Relaxed structures: Pt3NiCuAl3

One point defect at a time was put into Pt3NiCuAl3: Al vacancy; Pt-on-Al antisite; Pt-on-Ni antisite. The perfect cell has 32 atoms. Its lattice was held, and the atoms relaxed.

Pt3NiCuAl3 (R3), relaxed in r2SCAN:
{"group": "R3", "cell": {"a": 6.763, "c": 8.38}, "sites": [["Al", "9b", 0.0444, 0.2861, 0.1166], ["Cu", "3a", 0, 0, 0.6469], ["Ni", "3a", 0, 0, 0.3431], ["Pt", "9b", 0.0874, 0.6863, 0.5534]]}

Pt3NiCuAl3 (R3), relaxed in PBEsol:
{"group": "R3", "cell": {"a": 6.745, "c": 8.354}, "sites": [["Al", "9b", 0.0453, 0.2863, 0.1172], ["Cu", "3a", 0, 0, 0.6462], ["Ni", "3a", 0, 0, 0.3425], ["Pt", "9b", 0.0892, 0.6866, 0.5533]]}

A neutral Al vacancy in Pt3NiCuAl3 (R3), 32-atom cell, relaxed in r2SCAN:
31
Lattice="0 7.809 2.7934 6.7628 3.9045 -2.7934 -6.7628 3.9045 -2.7934" pbc="T T T"
Al -1.099 6.415 -4.588
Pt 0.972 5.339 -3.735
Pt -2.614 8.219 -3.739
Pt 1.648 9.838 -3.659
Cu 3.389 5.87 -2.975
Cu -3.43 5.895 -2.922
Cu -0.033 11.678 -2.937
Ni 0.033 7.849 -2.687
Al 1.791 3.637 -1.853
Al -4.94 3.642 -1.772
Al -0.658 5.607 -1.816
Al 6.097 5.624 -1.797
Al -4.525 8.306 -1.815
Al -1.576 9.538 -1.837
Al 2.716 11.408 -1.808
Pt -2.585 4.302 -0.951
Pt 1.69 5.951 -0.955
Pt 4.279 7.327 -1.009
Pt 0.845 10.019 -0.957
Pt -1.822 11.856 -0.983
Pt 0.951 1.458 -0.942
Pt -2.41 7.32 -0.942
Pt -5.985 10.137 -0.921
Pt 5.044 11.835 -0.937
Cu 0.014 7.741 -0.148
Ni -0.014 3.932 0.063
Ni -3.381 9.752 0.068
Ni 3.428 9.766 0.103
Al 2.641 7.56 0.873
Al -1.109 10.31 0.921
Al -1.616 5.601 0.986

A neutral Al vacancy in Pt3NiCuAl3 (R3), 32-atom cell, relaxed in PBEsol:
31
Lattice="0 7.7884 2.7847 6.7449 3.8942 -2.7847 -6.7449 3.8942 -2.7847" pbc="T T T"
Al -1.098 6.408 -4.565
Al 1.817 7.512 -4.535
Pt 0.959 5.298 -3.73
Pt -2.617 8.211 -3.732
Pt 1.672 9.806 -3.634
Cu 3.374 5.855 -2.982
Cu -3.421 5.88 -2.923
Cu -0.029 11.639 -2.938
Ni 0.047 7.829 -2.671
Al 1.778 3.623 -1.84
Al -0.654 5.592 -1.809
Al 6.095 5.612 -1.776
Al -4.522 8.287 -1.811
Al -1.576 9.51 -1.828
Al 2.72 11.377 -1.795
Pt 1.694 5.948 -0.966
Pt 4.264 7.298 -1.012
Pt 0.842 9.989 -0.956
Pt -1.805 11.828 -0.983
Pt 0.942 1.443 -0.93
Pt -2.589 4.306 -0.945
Pt -2.409 7.293 -0.944
Pt -5.977 10.12 -0.915
Pt 5.044 11.811 -0.932
Cu 0.01 7.718 -0.146
Ni -0.019 3.924 0.055
Ni -3.375 9.726 0.052
Ni 3.42 9.744 0.097
Al 2.632 7.547 0.865
Al -1.111 10.289 0.922
Al -1.616 5.586 0.99

A neutral Pt-on-Al antisite in Pt3NiCuAl3 (R3), 32-atom cell, relaxed in r2SCAN (doubtful: the result may have an error that comes from the set-up or the analysis):
32
Lattice="0 7.809 2.7934 6.7628 3.9045 -2.7934 -6.7628 3.9045 -2.7934" pbc="T T T"
Al 1.814 7.6 -4.534
Pt -2.638 8.155 -3.753
Pt 1.587 9.99 -3.796
Pt 1.014 5.371 -3.701
Cu -3.422 5.825 -2.949
Cu 3.422 5.914 -2.911
Cu 0.07 11.852 -2.902
Ni -0.029 7.819 -2.769
Al 6.108 5.475 -1.862
Al 1.758 3.61 -1.802
Al -0.67 5.595 -1.825
Pt 2.317 8.341 -1.765
Al -4.506 8.38 -1.789
Al -1.649 9.467 -1.803
Al 5.127 9.471 -1.796
Al 2.688 11.358 -1.81
Al -1.084 14.199 -1.821
Pt 0.948 1.413 -0.979
Pt -2.564 4.299 -0.972
Pt -1.774 11.836 -0.964
Pt 5.018 11.824 -0.98
Pt 1.631 5.878 -0.929
Pt 4.586 7.18 -0.925
Pt -2.434 7.274 -0.949
Pt -5.978 10.247 -0.941
Pt 0.624 10.233 -0.929
Cu 0.019 7.816 -0.234
Ni 0.001 3.873 0.12
Ni -3.425 9.747 0.097
Ni 3.403 9.807 0.109
Al 2.706 7.561 0.816
Al -1.141 10.287 0.969

A neutral Pt-on-Al antisite in Pt3NiCuAl3 (R3), 32-atom cell, relaxed in PBEsol (doubtful: the result may have an error that comes from the set-up or the analysis):
32
Lattice="0 7.7884 2.7847 6.7449 3.8942 -2.7847 -6.7449 3.8942 -2.7847" pbc="T T T"
Al 1.81 7.57 -4.519
Pt 1.598 9.958 -3.785
Pt 1.005 5.344 -3.694
Pt -2.635 8.145 -3.745
Cu -3.41 5.812 -2.949
Cu 3.409 5.9 -2.91
Cu 0.065 11.808 -2.902
Ni -0.028 7.793 -2.761
Al 1.75 3.599 -1.791
Al 6.096 5.469 -1.846
Al -0.661 5.577 -1.813
Pt 2.306 8.321 -1.762
Al -4.496 8.36 -1.783
Al -1.639 9.438 -1.795
Al 5.112 9.444 -1.787
Al 2.686 11.332 -1.802
Al -1.088 14.161 -1.811
Pt 0.942 1.402 -0.972
Pt -2.57 4.3 -0.969
Pt -1.757 11.803 -0.957
Pt 5.014 11.796 -0.977
Pt 1.64 5.873 -0.929
Pt -2.429 7.247 -0.949
Pt 4.557 7.16 -0.921
Pt -5.973 10.221 -0.94
Pt 0.627 10.205 -0.928
Cu 0.02 7.797 -0.235
Ni 0.001 3.865 0.114
Ni -3.415 9.724 0.09
Ni 3.393 9.783 0.103
Al 2.7 7.546 0.825
Al -1.141 10.266 0.974

A neutral Pt-on-Ni antisite in Pt3NiCuAl3 (R3), 32-atom cell, relaxed in r2SCAN:
{"group": "R3", "cell": {"a": 13.526, "c": 8.38}, "sites": [["Al", "9b", 0.0478, 0.3549, 0.4494], ["Al", "9b", 0.0506, 0.8545, 0.4498], ["Al", "9b", 0.1443, 0.1224, 0.1158], ["Al", "9b", 0.1445, 0.6895, 0.4506], ["Cu", "3a", 0, 0, 0.6574], ["Cu", "9b", 0.1664, 0.8313, 0.9787], ["Ni", "9b", 0.0002, 0.4995, 0.3432], ["Pt", "3a", 0, 0, 0.3431], ["Pt", "9b", 0.0096, 0.632, 0.8867], ["Pt", "9b", 0.01, 0.1339, 0.8891], ["Pt", "9b", 0.0342, 0.2156, 0.2153], ["Pt", "9b", 0.1775, 0.4657, 0.2214]]}

A neutral Pt-on-Ni antisite in Pt3NiCuAl3 (R3), 32-atom cell, relaxed in PBEsol:
{"group": "R3", "cell": {"a": 13.49, "c": 8.354}, "sites": [["Al", "9b", 0.0477, 0.3553, 0.4497], ["Al", "9b", 0.0506, 0.8546, 0.4503], ["Al", "9b", 0.1442, 0.6892, 0.4507], ["Al", "9b", 0.1445, 0.1221, 0.1162], ["Cu", "3a", 0, 0, 0.6571], ["Cu", "9b", 0.1666, 0.8315, 0.9782], ["Ni", "9b", 0, 0.4993, 0.3426], ["Pt", "3a", 0, 0, 0.3437], ["Pt", "9b", 0.0098, 0.6316, 0.8865], ["Pt", "9b", 0.01, 0.1333, 0.8891], ["Pt", "9b", 0.0349, 0.2159, 0.2154], ["Pt", "9b", 0.1777, 0.4653, 0.221]]}
